Rb2KPdCl4F2 (C2/m)

Rb2KPdCl4F2 was built from Rb2KPdF6 (I4/m) by replacing 66.7% of the F by Cl in an ordered pattern.

The DFT code relaxed the cell in r2SCAN, with the DFT code's soft PAW datasets, plane waves to 500 eV, Gaussian smearing of 0.1 eV. A copy was also relaxed with the hybrid HSE06, PBEsol and the machine-learned potential PET-MAD-S 1.6.

Computing times, on virtual CPUs of a shared AMD EPYC server
Method | k-points | One run
r2SCAN | 7×7×7 | 2.6 min on 1 CPU
PBEsol | 7×7×7 | 88 s on 1 CPU
r2SCAN (second run) | 7×7×7 | 76 s on 1 CPU
HSE06 | 7×7×7 | 68 s on 12 CPUs
PET-MAD-S 1.6 | n/a | under 1 s on 1 CPU
PBEsol+DMFT (w2dynamics) | 6×6×6 | not given
One run is the wall time to compute the 10-atom cell from scratch, at fixed geometry with those k-points, plus any analysis of its bands, orbitals and charges, which differs between methods. DMFT's k-points and times are for primitive cells, which can have fewer atoms, and one run covers its bands and all the iterations of its loop.

The cell's proportions changed by 28% as it relaxed. HSE06 tends to make a metal's bands too wide and its moments too large, so a GGA is often nearer to measurement. The density of states is a broadened average over interpolated bands, and can be 20% or more from the value at the Fermi level itself.

Formation energy (eV/atom): r2SCAN gives −1.877, HSE06 gives −1.719, PBEsol gives −1.679, PET-MAD-S 1.6 gives −1.891
Volume per atom (Å³): r2SCAN gives 25.53, HSE06 gives 26.22, PBEsol gives 24.92, PET-MAD-S 1.6 gives 25.59
Density of states within 0.4 eV of E_F (states/eV per atom): r2SCAN gives 0.28, HSE06 gives 0.27, PBEsol gives 0.31

It has no band gap in r2SCAN, and the states at the Fermi level are mainly Cl p and Pd d. It has none in HSE06 either. Dynamical mean-field theory (PBEsol+DMFT in w2dynamics; U = 5.2 eV and J = 0.7 eV on Pd d; a static U of 4 eV on Cl p and 12 eV on F p) describes the paramagnet at 600 K. Such results depend on U and J, and a gap is typically 0.6 eV off. The paramagnet is an insulator, whose states are 47% Pd d just below the gap and 50% just above. It has a gap of about 0.4 eV and unscreened d moments of up to 0.8 μB.

At 0 K, r2SCAN finds no imaginary vibration at the zone centre, though PBEsol finds a vibration that is very soft or unstable.

The crystal is monoclinic (C2/m). Its primitive cell in fractional coordinates:
a, b, c = 7.712, 7.712, 7.036 Å; α, β, γ = 128.28°, 121°, 87.99°
Cl 0.2675 0.2675 0
Cl 0.7325 0.7325 0
Cl 0.2244 0.6331 0.8574
Cl 0.7756 0.3669 0.1426
F 0.354 0.2059 0.5599
F 0.646 0.7941 0.4401
K 0 0 0
Rb 0.7001 0.2001 0.5
Rb 0.2999 0.7999 0.5
Pd 0.5 0.5 0